Relaxed structures: Y3CuO6

In Y3CuO6, every O atom was replaced by S or Se. Each began in the structure of Y3CuO6, and the atoms and the lattice relaxed within its symmetry.

Y3CuO6 (P-1), relaxed in N12 (VASP):
{"group": "P-1", "cell": {"a": 3.544, "b": 5.362, "c": 6.793, "alpha": 90.95, "beta": 102.23, "gamma": 91.5}, "sites": [["Cu", "1b", 0, 0, 0.5], ["O", "2i", 0.1227, 0.8044, 0.2987], ["O", "2i", 0.152, 0.296, 0.3895], ["O", "2i", 0.4793, 0.7429, 0.9776], ["Y", "1a", 0, 0, 0], ["Y", "2i", 0.39, 0.4678, 0.7307]]}

Y3CuS6 (P-1), relaxed in PBEsol (our DFT code):
{"group": "P-1", "cell": {"a": 4.077, "b": 6.576, "c": 8.189, "alpha": 90.52, "beta": 101.2, "gamma": 99.16}, "sites": [["Cu", "1b", 0, 0, 0.5], ["S", "2i", 0.1271, 0.3069, 0.392], ["S", "2i", 0.2, 0.8442, 0.3039], ["S", "2i", 0.4242, 0.7277, 0.9799], ["Y", "1a", 0, 0, 0], ["Y", "2i", 0.3677, 0.4503, 0.7225]]}

Y3CuSe6 (P-1), relaxed in PBEsol (our DFT code):
{"group": "P-1", "cell": {"a": 4.204, "b": 6.93, "c": 8.575, "alpha": 90.6, "beta": 100.92, "gamma": 101.03}, "sites": [["Cu", "1b", 0, 0, 0.5], ["Se", "2i", 0.1191, 0.3092, 0.3891], ["Se", "2i", 0.227, 0.8545, 0.3027], ["Se", "2i", 0.4094, 0.7219, 0.9809], ["Y", "1a", 0, 0, 0], ["Y", "2i", 0.3574, 0.4441, 0.7201]]}

Y3CuSe6 (P-1), relaxed in N12 (VASP):
{"group": "P-1", "cell": {"a": 4.213, "b": 6.921, "c": 8.596, "alpha": 89.71, "beta": 79.31, "gamma": 79.98}, "sites": [["Cu", "1b", 0, 0, 0.5], ["Se", "2i", 0.1276, 0.6857, 0.6061], ["Se", "2i", 0.2147, 0.1492, 0.6992], ["Se", "2i", 0.416, 0.2746, 0.0222], ["Y", "1a", 0, 0, 0], ["Y", "2i", 0.3572, 0.5553, 0.2784]]}
